Crystal record: Mg4Zn3O7 (R3m)

Mg4Zn3O7 was built from Mg4Zn3O7 (R-3m; itself made from MgO by substitution) by rearranging the Mg and Zn atoms into a pattern of space group R3m.

How was it computed?
PBEsol: plane-wave DFT (VASP), gave the structure
MACE-MPA-0: machine-learned potential, relaxed for itself
SCAN: meta-GGA DFT (VASP), at the PBEsol geometry

Computing times, on virtual CPUs of a shared server
Method | k-points | One run
PBEsol (VASP) | 10×10×10 | 3.6 min on 4 CPUs
SCAN (VASP) | 10×10×10 | 21 min on 12 CPUs
MACE-MPA-0 | n/a | under 1 s on 1 CPU
One run is the wall time to compute the 14-atom cell from scratch, at fixed geometry with those k-points, plus any analysis of its bands, orbitals and charges, which differs between methods.

Where are the atoms?
The crystal is trigonal (R3m). Its primitive cell in POSCAR format:
Mg4Zn3O7
1.0
-0.005 -2.5998 -1.4969
-0.005 2.5963 -1.503
17.0973 0.8679 1.4418
O Mg Zn
7 4 3
Direct
0.8592 0.4296 0.2888
0.4279 0.714 0.1419
0.0011 0.0006 0.0017
0.5733 0.2866 0.8599
0.1465 0.5732 0.7197
0.7157 0.8579 0.5736
0.285 0.1425 0.4274
0.5721 0.786 0.3581
0.7151 0.3576 0.0727
0.2872 0.6436 0.9308
0.8593 0.9296 0.7889
0.4308 0.2154 0.6462
0.1436 0.0718 0.2154
0.0006 0.5003 0.5009

What does the calculation predict?
Property | PBEsol | MACE-MPA-0 | SCAN
Band gap (eV) | 2.29 | n/a | 2.96
Formation energy (eV/atom) | −2.207 | −2.233 | n/a
Volume per atom (Å³) | 9.52 | 9.88 | n/a
Bulk modulus (GPa) | n/a | 161 | n/a

In PBEsol the gap is direct; the valence edge is mainly O p; the conduction edge is mainly Zn s and O s. Local-orbital PBE+D3 in the program CP2K has no result, as it failed a test of convergence.

What has been measured?
The measured band gap is 5.242 eV at 0 K (Zhou et al., 2008; on samples of about this composition whose sites are disordered), while PBEsol gives 2.29 eV.

What is known of its stability?
At 0 K, MACE-MPA-0 finds no imaginary vibration in a supercell of 56 atoms.